Relaxed structures: Nb14RuPt

One point defect at a time was put into Nb14RuPt: Nb vacancy (site 2 of 6); Pt-on-Nb antisite (site 2 of 6). The perfect cell has 32 atoms. Its lattice was held, and the atoms relaxed.

Nb14RuPt (Cmmm), relaxed in r2SCAN+SOC:
{"group": "Cmmm", "cell": {"a": 6.554, "b": 9.311, "c": 9.151}, "sites": [["Nb", "2a", 0, 0, 0], ["Nb", "2b", 0, 0.5, 0], ["Nb", "4e", 0.25, 0.25, 0], ["Nb", "4f", 0.25, 0.25, 0.5], ["Nb", "8n", 0, 0.2486, 0.255], ["Nb", "8o", 0.2441, 0.5, 0.2568], ["Pt", "2d", 0, 0, 0.5], ["Ru", "2c", 0, 0.5, 0.5]]}

A neutral Nb vacancy (site 2 of 6) in Nb14RuPt (Cmmm), 32-atom cell, relaxed in r2SCAN:
{"group": "Immm", "cell": {"a": 6.554, "b": 9.31, "c": 18.305}, "sites": [["Nb", "2a", 0, 0, 0], ["Nb", "2c", 0, 0, 0.5], ["Nb", "2d", 0, 0.5, 0], ["Nb", "8k", 0.25, 0.25, 0.25], ["Nb", "8l", 0, 0.2458, 0.1266], ["Nb", "8l", 0, 0.2478, 0.3717], ["Nb", "8m", 0.2377, 0.5, 0.3741], ["Nb", "8m", 0.2434, 0.5, 0.1272], ["Nb", "8n", 0.2489, 0.2543, 0.5], ["Pt", "4i", 0, 0, 0.2484], ["Ru", "4j", 0, 0.5, 0.2497]]}

A neutral Nb vacancy (site 2 of 6) in Nb14RuPt (Cmmm), 32-atom cell, relaxed in PBEsol:
{"group": "Immm", "cell": {"a": 6.506, "b": 9.209, "c": 18.17}, "sites": [["Nb", "2b", 0, 0.5, 0.5], ["Nb", "2c", 0, 0, 0.5], ["Nb", "2d", 0, 0.5, 0], ["Nb", "8k", 0.25, 0.25, 0.25], ["Nb", "8l", 0, 0.2519, 0.1281], ["Nb", "8l", 0, 0.2545, 0.3732], ["Nb", "8m", 0.2382, 0, 0.1257], ["Nb", "8m", 0.2438, 0, 0.373], ["Nb", "8n", 0.249, 0.2464, 0], ["Pt", "4j", 0, 0.5, 0.2518], ["Ru", "4i", 0, 0, 0.2504]]}

A neutral Nb vacancy (site 2 of 6) in Nb14RuPt (Cmmm), 32-atom cell, relaxed in r2SCAN+SOC:
{"group": "Immm", "cell": {"a": 6.554, "b": 9.311, "c": 18.301}, "sites": [["Nb", "2b", 0, 0.5, 0.5], ["Nb", "2c", 0, 0, 0.5], ["Nb", "2d", 0, 0.5, 0], ["Nb", "8k", 0.25, 0.25, 0.25], ["Nb", "8l", 0, 0.2523, 0.1283], ["Nb", "8l", 0, 0.2542, 0.3734], ["Nb", "8m", 0.2377, 0, 0.1259], ["Nb", "8m", 0.2435, 0, 0.3727], ["Nb", "8n", 0.2488, 0.2456, 0], ["Pt", "4j", 0, 0.5, 0.2516], ["Ru", "4i", 0, 0, 0.2503]]}

A neutral Pt-on-Nb antisite (site 2 of 6) in Nb14RuPt (Cmmm), 32-atom cell, relaxed in r2SCAN:
{"group": "Immm", "cell": {"a": 6.554, "b": 9.31, "c": 18.305}, "sites": [["Nb", "2a", 0, 0, 0], ["Nb", "2c", 0, 0, 0.5], ["Nb", "2d", 0, 0.5, 0], ["Nb", "8k", 0.25, 0.25, 0.25], ["Nb", "8l", 0, 0.2466, 0.1272], ["Nb", "8l", 0, 0.251, 0.3732], ["Nb", "8m", 0.245, 0.5, 0.3717], ["Nb", "8m", 0.2452, 0.5, 0.1272], ["Nb", "8n", 0.2481, 0.2493, 0], ["Pt", "2b", 0, 0.5, 0.5], ["Pt", "4i", 0, 0, 0.2514], ["Ru", "4j", 0, 0.5, 0.2503]]}

A neutral Pt-on-Nb antisite (site 2 of 6) in Nb14RuPt (Cmmm), 32-atom cell, relaxed in PBEsol:
{"group": "Immm", "cell": {"a": 6.506, "b": 9.209, "c": 18.17}, "sites": [["Nb", "2b", 0, 0.5, 0.5], ["Nb", "2c", 0, 0, 0.5], ["Nb", "2d", 0, 0.5, 0], ["Nb", "8k", 0.25, 0.25, 0.25], ["Nb", "8l", 0, 0.2486, 0.1266], ["Nb", "8l", 0, 0.2534, 0.3727], ["Nb", "8m", 0.2454, 0, 0.3731], ["Nb", "8m", 0.2455, 0, 0.1282], ["Nb", "8n", 0.2481, 0.2503, 0.5], ["Pt", "2a", 0, 0, 0], ["Pt", "4j", 0, 0.5, 0.2484], ["Ru", "4i", 0, 0, 0.25]]}

A neutral Pt-on-Nb antisite (site 2 of 6) in Nb14RuPt (Cmmm), 32-atom cell, relaxed in r2SCAN+SOC:
{"group": "Immm", "cell": {"a": 6.554, "b": 9.311, "c": 18.301}, "sites": [["Nb", "2a", 0, 0, 0], ["Nb", "2c", 0, 0, 0.5], ["Nb", "2d", 0, 0.5, 0], ["Nb", "8k", 0.25, 0.25, 0.25], ["Nb", "8l", 0, 0.2467, 0.1272], ["Nb", "8l", 0, 0.251, 0.3733], ["Nb", "8m", 0.2451, 0.5, 0.3717], ["Nb", "8m", 0.2453, 0.5, 0.1273], ["Nb", "8n", 0.2482, 0.2492, 0], ["Pt", "2b", 0, 0.5, 0.5], ["Pt", "4i", 0, 0, 0.2514], ["Ru", "4j", 0, 0.5, 0.2503]]}
